Crystal record: Ga3B3N5As (P3m1)

The starting structure is that of BN (P6_3/mmc), with 1/6 of the N replaced by As and 1/2 of the B replaced by Ga in one ordered arrangement.

How was it computed?
rev-vdW-DF2: plane-wave DFT (VASP), gave the structure

Computing times, on virtual CPUs of a shared server
Method | k-points | One run
rev-vdW-DF2 (VASP) | 12×12×2 | 2.3 min on 6 CPUs
r2SCAN (VASP) | 12×12×2 | 13 min on 6 CPUs
One run is the wall time to compute the 12-atom cell from scratch, at fixed geometry with those k-points, plus any analysis of its bands, orbitals and charges, which differs between methods.

A machine-learned potential finds that this structure, once disturbed, distorts and gains at least 569 meV per atom. The density of states is a broadened average over interpolated bands, and can be 20% or more from the value at the Fermi level itself.

What does the calculation predict?
Property | rev-vdW-DF2
Formation energy (eV/atom) | 0.236
Volume per atom (Å³) | 13.37
Density of states within 0.4 eV of E_F (states/eV per atom) | 0.11

It has no band gap in rev-vdW-DF2, and the states at the Fermi level are mainly N p, B p and As p.

What is known of its stability?
In rev-vdW-DF2 it is unstable against its elements.

Where are the atoms?
The crystal is trigonal (P3m1). Its primitive cell in extended XYZ format, in Å:
12
Lattice="3.038 0 0 -1.519 2.631 0 0 0 20.0707" pbc="T T T"
B 0 0 1.644
B 0 0 8.398
B 0 0 17.837
N 1.519 0.877 1.637
N 0 1.754 4.954
N 1.519 0.877 8.388
N 0 1.754 11.715
N 1.519 0.877 15.018
Ga 0 0 5.043
Ga 0 0 11.841
Ga 0 0 15.401
As 0 1.754 18.547